Computed properties of Sr4MgAg (P4/mmm)

This crystal was derived from Ca4MgAg (P4/mmm) by replacing Ca by Sr.

Method
Structure relaxed by r2SCAN in our DFT code. Relaxed separately: PBEsol (our DFT code).

Computing times, on virtual CPUs of a shared AMD EPYC server
Method | k-points | One run
r2SCAN (our DFT code) | 11×11×3 | 62 s on 1 CPU
PBEsol (our DFT code) | 11×11×3 | 27 s on 1 CPU
r2SCAN-L (VASP) | 11×11×3 | not given
r2SCAN+SOC (our DFT code) | 11×11×3 | 96 s on 2 CPUs
HSE06 (our DFT code) | 9×9×3 | 52 s on 8 CPUs
One run is the wall time to compute the 6-atom cell from scratch, at fixed geometry with those k-points, plus any analysis of its bands, orbitals and charges, which differs between methods.

The plasma energy is the unscreened one, from the bands' slopes on the Fermi surface, which was sampled on a fine grid of its own, and not on the k-mesh. It is not the plasmon's energy, which is shifted by transitions between bands. Among metals that have been measured, Drude fits to optical data mostly come within 10% of such values for simple and noble metals. They are up to about 40% lower for transition metals and their compounds, and lower still for strongly correlated ones. The mean over directions is a root mean square. The resistivity is only the part that phonons cause in a perfect, ordered crystal, by the Boltzmann equation with harmonic phonons and no thermal expansion. In tests, half of 74 compounds measured 1.1 to 2 times r2SCAN's value, or 1.2 to 2.1 times PBEsol's, in part from their defects. A quarter measured more, carbides often several times as much, and a few about a third less than was computed. The mean over directions is the inverse of the mean conductivity, and is near a polycrystal's value.

Structure
Tetragonal, P4/mmm (No. 123), with a = 4.041 Å, c = 14.859 Å
Mg 1a (0, 0, 0)
Sr 2g (0, 0, 0.3736), 2h (1/2, 1/2, 0.1481)
Ag 1d (1/2, 1/2, 1/2)

Properties
Property | Method and value
Formation energy (eV/atom) | r2SCAN gives −0.089, PBEsol gives −0.093
Volume per atom (Å³) | r2SCAN gives 40.44, PBEsol gives 38.13
Resistivity from phonons at 300 K (mean over directions), in μΩ cm | r2SCAN gives 28.2, PBEsol gives 27.9
Drude plasma energy (mean over directions), in eV | r2SCAN gives 3.62, PBEsol gives 3.49

It has no band gap in r2SCAN. It has none in HSE06 either. Local-orbital LDA in the program SIESTA disagrees on the volume per atom, giving 35.09 Å³.

Stability
At 0 K, r2SCAN finds no imaginary vibration in a supercell of 108 atoms.